Relaxed structures: Au3Cu

The amount of Pd in Au3Cu was varied, by putting it in place of one Cu atom in cells of 64, 32 and 16 atoms. In each cell the atoms and the lattice relaxed.

Au3Cu (Pm-3m), relaxed in rev-vdW-DF2 (VASP):
{"group": "Pm-3m", "cell": {"a": 4.016}, "sites": [["Au", "3c", 0, 0.5, 0.5], ["Cu", "1a", 0, 0, 0]]}

Au3Cu (Pm-3m), relaxed in OFR2 (VASP):
{"group": "Pm-3m", "cell": {"a": 3.984}, "sites": [["Au", "3c", 0, 0.5, 0.5], ["Cu", "1a", 0, 0, 0]]}

Au3Cu (Pm-3m), relaxed in r2SCAN+SOC (our DFT code):
{"group": "Pm-3m", "cell": {"a": 3.998}, "sites": [["Au", "3c", 0, 0.5, 0.5], ["Cu", "1a", 0, 0, 0]]}

Au3Cu (Pm-3m), relaxed in HISS (our DFT code):
{"group": "Pm-3m", "cell": {"a": 4.019}, "sites": [["Au", "3c", 0, 0.5, 0.5], ["Cu", "1a", 0, 0, 0]]}

Pd substituting for Cu in Au3Cu (Pm-3m), 6.25% Pd, relaxed in r2SCAN (our DFT code):
{"group": "Fm-3m", "cell": {"a": 16.053}, "sites": [["Au", "48h", 0, 0.1264, 0.1264], ["Au", "48i", 0, 0.1249, 0.3751], ["Au", "96k", 0.1251, 0.1251, 0.2503], ["Cu", "4b", 0, 0, 0.5], ["Cu", "8c", 0.25, 0.25, 0.25], ["Cu", "24d", 0, 0.25, 0.25], ["Cu", "24e", 0, 0, 0.2498], ["Pd", "4a", 0, 0, 0]]}

Pd substituting for Cu in Au3Cu (Pm-3m), 6.25% Pd, relaxed in PBEsol (Quantum ESPRESSO):
{"group": "Fm-3m", "cell": {"a": 15.896}, "sites": [["Au", "48h", 0, 0.1263, 0.1263], ["Au", "48i", 0, 0.1249, 0.3751], ["Au", "96k", 0.1251, 0.1251, 0.2502], ["Cu", "4b", 0, 0, 0.5], ["Cu", "8c", 0.25, 0.25, 0.25], ["Cu", "24d", 0, 0.25, 0.25], ["Cu", "24e", 0, 0, 0.2498], ["Pd", "4a", 0, 0, 0]]}

Pd substituting for Cu in Au3Cu (Pm-3m), 12.5% Pd, relaxed in r2SCAN (our DFT code):
{"group": "Pm-3m", "cell": {"a": 8.038}, "sites": [["Au", "12i", 0, 0.2526, 0.2526], ["Au", "12j", 0.2504, 0.2504, 0.5], ["Cu", "1b", 0.5, 0.5, 0.5], ["Cu", "3c", 0, 0.5, 0.5], ["Cu", "3d", 0, 0, 0.5], ["Pd", "1a", 0, 0, 0]]}

Pd substituting for Cu in Au3Cu (Pm-3m), 12.5% Pd, relaxed in PBEsol (Quantum ESPRESSO):
{"group": "Pm-3m", "cell": {"a": 7.958}, "sites": [["Au", "12i", 0, 0.2524, 0.2524], ["Au", "12j", 0.2504, 0.2504, 0.5], ["Cu", "1b", 0.5, 0.5, 0.5], ["Cu", "3c", 0, 0.5, 0.5], ["Cu", "3d", 0, 0, 0.5], ["Pd", "1a", 0, 0, 0]]}

Pd substituting for Cu in Au3Cu (Pm-3m), 25% Pd, relaxed in r2SCAN (our DFT code):
{"group": "Im-3m", "cell": {"a": 8.054}, "sites": [["Au", "24h", 0, 0.252, 0.252], ["Cu", "6b", 0, 0, 0.5], ["Pd", "2a", 0, 0, 0]]}

Pd substituting for Cu in Au3Cu (Pm-3m), 25% Pd, relaxed in PBEsol (Quantum ESPRESSO):
{"group": "Im-3m", "cell": {"a": 7.97}, "sites": [["Au", "24h", 0, 0.2519, 0.2519], ["Cu", "6b", 0, 0, 0.5], ["Pd", "2a", 0, 0, 0]]}

Pd substituting for Cu in Au3Cu (Pm-3m), 25% Pd, relaxed in rev-vdW-DF2 (VASP):
{"group": "Im-3m", "cell": {"a": 8.06}, "sites": [["Au", "24h", 0, 0.2518, 0.2518], ["Cu", "6b", 0, 0, 0.5], ["Pd", "2a", 0, 0, 0]]}

Pd substituting for Cu in Au3Cu (Pm-3m), 25% Pd, relaxed in OFR2 (VASP):
{"group": "Im-3m", "cell": {"a": 7.999}, "sites": [["Au", "24h", 0, 0.2519, 0.2519], ["Cu", "6b", 0, 0, 0.5], ["Pd", "2a", 0, 0, 0]]}

Pd substituting for Cu in Au3Cu (Pm-3m), 25% Pd, relaxed in r2SCAN+SOC (our DFT code):
{"group": "Im-3m", "cell": {"a": 8.028}, "sites": [["Au", "24h", 0, 0.252, 0.252], ["Cu", "6b", 0, 0, 0.5], ["Pd", "2a", 0, 0, 0]]}

Pd substituting for Cu in Au3Cu (Pm-3m), 25% Pd, relaxed in HISS (our DFT code):
{"group": "Im-3m", "cell": {"a": 8.065}, "sites": [["Au", "24h", 0, 0.2516, 0.2516], ["Cu", "6b", 0, 0, 0.5], ["Pd", "2a", 0, 0, 0]]}

Pd substituting for Cu in Au3Cu (Pm-3m), 25% Pd, relaxed in HSE06 (our DFT code):
{"group": "Im-3m", "cell": {"a": 8.073}, "sites": [["Au", "24h", 0, 0.2516, 0.2516], ["Cu", "6b", 0, 0, 0.5], ["Pd", "2a", 0, 0, 0]]}
